Trigonal Ir3NiCo2Al6 from first principles

Ir3NiCo2Al6 was derived from Ir3RhCo2Al6 (P-3m1; itself made from IrCoAl2 by substitution) by replacing Rh by Ni.

How was it computed?
The geometry is from PBE (VASP, 500 eV cutoff) under symmetry constraints. Values from the machine-learned potential PET-OMat-S follow a separate relaxation.

Computing times, on virtual CPUs of a shared server
Method | k-points | One run
PBE (VASP) | 9×9×3 | 3 min on 4 CPUs
PET-OMat-S | n/a | under 1 s on 1 CPU
One run is the wall time to compute the 12-atom cell from scratch, at fixed geometry with those k-points, plus any analysis of its bands, orbitals and charges, which differs between methods.

The density of states is a broadened average over interpolated bands, and can be 20% or more from the value at the Fermi level itself. The spins were started parallel, and another order may lie lower.

What does the calculation predict?
Property | Method and value
Formation energy (eV/atom) | PBE gives −0.779, PET-OMat-S gives −0.782
Spin moment per atom (μB) | PBE gives 0.09
Volume per atom (Å³) | PBE gives 12.92, PET-OMat-S gives 12.88
Bulk modulus (GPa) | PET-OMat-S gives 193
Density of states within 0.4 eV of E_F (states/eV per atom) | PBE gives 0.44

It has no band gap in PBE, and the states at the Fermi level are mainly Co d, Ir d and Ni d.

What is known of its stability?
At 0 K, PET-OMat-S finds no imaginary vibration in a supercell of 48 atoms.

Where are the atoms?
The crystal is trigonal, P-3m1 (No. 164), with a = 4.180 Å, c = 10.249 Å. Its sites are Al 2d (2/3, 1/3, 0.4173), 2c (0, 0, 0.2517), 2d (1/3, 2/3, 0.0844); Co 2d (1/3, 2/3, 0.3341); Ni 1a (0, 0, 0); Ir 1b (0, 0, 1/2), 2d (2/3, 1/3, 0.1674).